Crystal record: ZrTiN (Pmmn)

The starting structure is a calculated one from the Alexandria database (agm003605054).

We optimised the atoms and lattice with plane-wave r2SCAN in our DFT code, keeping the symmetry. For comparison we relaxed it with PBEsol (our DFT code), the machine-learned potential MACE-MPA-0 and the hybrid HSE06 (our DFT code).

Computing times, on virtual CPUs of a shared AMD EPYC server
Method | k-points | One run
r2SCAN (our DFT code) | 12×9×6 | 64 s on 1 CPU
r2SCAN (VASP) | 12×9×6 | not given
PBEsol (our DFT code) | 12×9×6 | 41 s on 1 CPU
v2-sregTM (VASP) | 12×9×6 | not given
r2SCAN+SOC (our DFT code) | 12×9×6 | 82 s on 6 CPUs
HSE06 (our DFT code) | 11×9×6 | 91 s on 6 CPUs
HISS (our DFT code) | 11×9×6 | 69 s on 6 CPUs
MACE-MPA-0 | n/a | under 1 s on 1 CPU
PBEsol+DMFT (w2dynamics) | 12×8×6 | not given
One run is the wall time to compute the 6-atom cell from scratch, at fixed geometry with those k-points, plus any analysis of its bands, orbitals and charges, which differs between methods. DMFT's k-points and times are for primitive cells, which can have fewer atoms, and one run covers its bands and all the iterations of its loop.

HSE06 tends to make a metal's bands too wide and its moments too large, so a GGA is often nearer to measurement. The density of states is a broadened average over interpolated bands, and can be 20% or more from the value at the Fermi level itself. The k-mesh alone can make changes of about 3% in the density of states, so its trend here is hardly resolved.

The crystal is orthorhombic (Pmmn). Its primitive cell in POSCAR format:
ZrTiN
1.0
3.1874 0 0
0 4.1092 0
0 0 6.622
N Ti Zr
2 2 2
Direct
0 0.5 0.6163
0.5 0 0.3837
0 0 0.5946
0.5 0.5 0.4054
0 0 0.1429
0.5 0.5 0.8571

At 0 K, PBEsol finds no imaginary vibration at the zone centre.

Formation energy (eV/atom): r2SCAN gives −1.357, PBEsol gives −1.356, MACE-MPA-0 gives −1.249, HSE06 gives −1.306
Bulk modulus (GPa): PBEsol gives 161, MACE-MPA-0 gives 142, HSE06 gives 167
Density of states within 0.4 eV of E_F (states/eV per atom): r2SCAN gives 0.66, PBEsol gives 0.69, HSE06 gives 0.51
Shear modulus (GPa): PBEsol gives 90, MACE-MPA-0 gives 68, HSE06 gives 98